Crystal record: Hf2ZrTiS4Se4 (P1)

Hf2ZrTiS4Se4 was derived from HfZrS2Se2 (Cm; itself made from HfSe2 by substitution) by replacing 50% of the Zr by Ti in an ordered pattern.

Method
We optimised the atoms and lattice with plane-wave r2SCAN+D3(BJ) in our DFT code. We then ran G0W0@HSE06 (VASP) on the result.

Computing times, on virtual CPUs of a shared AMD EPYC server
Method | k-points | One run
r2SCAN+D3(BJ) (our DFT code) | 5×5×4 | 3.3 min on 1 CPU
SCAN+rVV10 (VASP) | 5×5×4 | not given
r2SCAN+rVV10 (our DFT code) | 5×5×4 | 56 s on 2 CPUs
RS-DDH (VASP) | 3×3×2 | not given
HSE06+D3(BJ) (VASP) | 3×3×2 | not given
G0W0@HSE06 (VASP) | 2×2×2 | not given
evGW0@r2SCAN (VASP) | 2×2×2 | not given
One run is the wall time to compute the 12-atom cell from scratch, at fixed geometry with those k-points, plus any analysis of its bands, orbitals and charges, which differs between methods. One run of RS-DDH (VASP) leaves out the run for its permittivity. Semilocal runs correct the energies, forces and stresses of HSE06+D3(BJ) (VASP) for a coarse k-mesh, and a single run's time leaves them out.

The G0W0@HSE06 gap is rough, as its basis and k-mesh aren't fully converged. The formation energy's elemental references include the S8 molecule.

Structure
The crystal is triclinic (P1). Its primitive cell in fractional coordinates:
a, b, c = 7.018, 7.02, 7.301 Å; α, β, γ = 74.93°, 105.06°, 62.65°
S 0.5603 0.2002 0.3427
S 0.0372 0.7228 0.8201
S 0.042 0.7202 0.3387
S 0.5445 0.2072 0.8314
Se 0.4615 0.7956 0.1676
Se 0.9638 0.2894 0.6625
Se 0.9658 0.2882 0.1753
Se 0.4514 0.8016 0.6612
Ti 0.9971 0.9976 0.5002
Zr 0.4908 0.492 0.0005
Hf 0.9934 0.9923 0.0003
Hf 0.4922 0.493 0.4994

Stability
At 0 K, r2SCAN+D3(BJ) finds no imaginary vibration at the zone centre, though rVV10 in our DFT code finds it unstable, with imaginary vibration at the zone centre (down to 39i cm⁻¹).

Properties
Method | Band gap (eV) | Formation energy (eV/atom) | Volume per atom (Å³) | Harmonic-mean hole mass (m_e)
r2SCAN+D3(BJ) | 0.51 | −1.641 | 23.06 | 0.28
G0W0@HSE06 | 1.18 | n/a | n/a | n/a

In r2SCAN+D3(BJ) the gap is direct in this ordered cell; the valence edge is mainly Se p and S p. The self-consistent evGW0@r2SCAN in the program VASP gives a band gap of 1.25 eV. Local-orbital LDA in the program SIESTA disagrees on the band gap, giving 0.00 eV. The machine-learned potential PET-OMAD-S+D3(BJ) disagrees on the volume per atom, giving 20.56 Å³.